Relaxed structures: Fe4Ir

A uniaxial stress strained Fe4Ir along [110]. Positive strain is tensile. Indices refer to the conventional cell of the ordered crystal (I4/m). On the cubic axes of the simpler crystal in which Fe and Ir aren't told apart, [110] is of the type <310>. The atoms and the rest of the lattice relaxed, so that the only stress is the imposed one.

Fe4Ir (I4/m), spin-polarized, relaxed in GAM (VASP):
{"group": "I4/m", "cell": {"a": 6.608, "c": 2.937}, "sites": [["Fe", "8h", 0.1035, 0.6942, 0.5], ["Ir", "2a", 0, 0, 0]]}

Fe4Ir (I4/m), spin-polarized, relaxed in HISS (our DFT code):
{"group": "I4/m", "cell": {"a": 6.572, "c": 2.972}, "sites": [["Fe", "8h", 0.1046, 0.6981, 0.5], ["Ir", "2a", 0, 0, 0]]}

Fe4Ir (I4/m), spin-polarized, relaxed in HSE06 (our DFT code):
{"group": "I4/m", "cell": {"a": 6.726, "c": 2.863}, "sites": [["Fe", "8h", 0.0991, 0.6977, 0.5], ["Ir", "2a", 0, 0, 0]]}

Fe4Ir (I4/m), +1% uniaxial strain along [110], spin-polarized, relaxed in r2SCAN (our DFT code):
{"group": "C2/m", "cell": {"a": 9.227, "b": 2.897, "c": 6.555, "beta": 134.52}, "sites": [["Fe", "4i", 0.1022, 0.5, 0.4073], ["Fe", "4i", 0.1945, 0, 0.7964], ["Ir", "2a", 0, 0, 0]]}

Fe4Ir (I4/m), +1% uniaxial strain along [110], spin-polarized, relaxed in PBEsol (our DFT code):
{"group": "C2/m", "cell": {"a": 9.086, "b": 2.825, "c": 6.448, "beta": 134.44}, "sites": [["Fe", "4i", 0.105, 0.5, 0.4138], ["Fe", "4i", 0.1908, 0, 0.7954], ["Ir", "2a", 0, 0, 0]]}

Fe4Ir (I4/m), +1% uniaxial strain along [110], spin-polarized, relaxed in HSE06 (our DFT code):
{"group": "C2/m", "cell": {"a": 9.473, "b": 2.856, "c": 6.726, "beta": 134.43}, "sites": [["Fe", "4i", 0.099, 0.5, 0.4011], ["Fe", "4i", 0.1978, 0, 0.7967], ["Ir", "2a", 0, 0, 0]]}

Fe4Ir (I4/m), +2% uniaxial strain along [110], spin-polarized, relaxed in r2SCAN (our DFT code):
{"group": "C2/m", "cell": {"a": 9.2, "b": 2.886, "c": 6.567, "beta": 134.05}, "sites": [["Fe", "4i", 0.1022, 0.5, 0.4071], ["Fe", "4i", 0.1945, 0, 0.7961], ["Ir", "2a", 0, 0, 0]]}

Fe4Ir (I4/m), +2% uniaxial strain along [110], spin-polarized, relaxed in PBEsol (our DFT code):
{"group": "C2/m", "cell": {"a": 9.054, "b": 2.816, "c": 6.449, "beta": 133.86}, "sites": [["Fe", "4i", 0.1052, 0.5, 0.4138], ["Fe", "4i", 0.1907, 0, 0.795], ["Ir", "2a", 0, 0, 0]]}

Fe4Ir (I4/m), +2% uniaxial strain along [110], spin-polarized, relaxed in HSE06 (our DFT code):
{"group": "C2/m", "cell": {"a": 9.437, "b": 2.85, "c": 6.726, "beta": 133.84}, "sites": [["Fe", "4i", 0.0989, 0.5, 0.4008], ["Fe", "4i", 0.198, 0, 0.7966], ["Ir", "2a", 0, 0, 0]]}

Fe4Ir (I4/m), +3% uniaxial strain along [110], spin-polarized, relaxed in r2SCAN (our DFT code):
{"group": "C2/m", "cell": {"a": 9.175, "b": 2.876, "c": 6.579, "beta": 133.58}, "sites": [["Fe", "4i", 0.1022, 0.5, 0.4068], ["Fe", "4i", 0.1944, 0, 0.7958], ["Ir", "2a", 0, 0, 0]]}

Fe4Ir (I4/m), +3% uniaxial strain along [110], spin-polarized, relaxed in PBEsol (our DFT code):
{"group": "C2/m", "cell": {"a": 9.023, "b": 2.806, "c": 6.448, "beta": 133.28}, "sites": [["Fe", "4i", 0.1054, 0.5, 0.4137], ["Fe", "4i", 0.1906, 0, 0.7946], ["Ir", "2a", 0, 0, 0]]}

Fe4Ir (I4/m), +3% uniaxial strain along [110], spin-polarized, relaxed in GAM (VASP):
{"group": "C2/m", "cell": {"a": 9.269, "b": 2.906, "c": 6.63, "beta": 133.46}, "sites": [["Fe", "4i", 0.1036, 0.5, 0.4089], ["Fe", "4i", 0.1942, 0, 0.7973], ["Ir", "2a", 0, 0, 0]]}

Fe4Ir (I4/m), +3% uniaxial strain along [110], spin-polarized, relaxed in HISS (our DFT code):
{"group": "C2/m", "cell": {"a": 9.229, "b": 2.978, "c": 6.495, "beta": 132.58}, "sites": [["Fe", "4i", 0.0969, 0.5, 0.7913], ["Fe", "4i", 0.2029, 0, 0.603], ["Ir", "2a", 0, 0, 0]]}

Fe4Ir (I4/m), +3% uniaxial strain along [110], spin-polarized, relaxed in HSE06 (our DFT code):
{"group": "C2/m", "cell": {"a": 9.402, "b": 2.844, "c": 6.727, "beta": 133.27}, "sites": [["Fe", "4i", 0.0987, 0.5, 0.4005], ["Fe", "4i", 0.1982, 0, 0.7964], ["Ir", "2a", 0, 0, 0]]}

Fe4Ir (I4/m), +3% uniaxial strain along [110], other dimensions held, spin-polarized, relaxed in r2SCAN (our DFT code):
{"group": "C2/m", "cell": {"a": 9.255, "b": 2.908, "c": 6.643, "beta": 134.15}, "sites": [["Fe", "4i", 0.101, 0.5, 0.7955], ["Fe", "4i", 0.1963, 0, 0.5946], ["Ir", "2a", 0, 0, 0]]}

Fe4Ir (I4/m), +3% uniaxial strain along [110], other dimensions held, spin-polarized, relaxed in PBEsol (our DFT code):
{"group": "C2/m", "cell": {"a": 9.118, "b": 2.835, "c": 6.545, "beta": 134.15}, "sites": [["Fe", "4i", 0.104, 0.5, 0.7953], ["Fe", "4i", 0.1924, 0, 0.5879], ["Ir", "2a", 0, 0, 0]]}

Fe4Ir (I4/m), +3% uniaxial strain along [110], other dimensions held, spin-polarized, relaxed in HSE06 (our DFT code):
{"group": "C2/m", "cell": {"a": 9.512, "b": 2.863, "c": 6.828, "beta": 134.15}, "sites": [["Fe", "4i", 0.0977, 0.5, 0.7961], ["Fe", "4i", 0.1993, 0, 0.6011], ["Ir", "2a", 0, 0, 0]]}
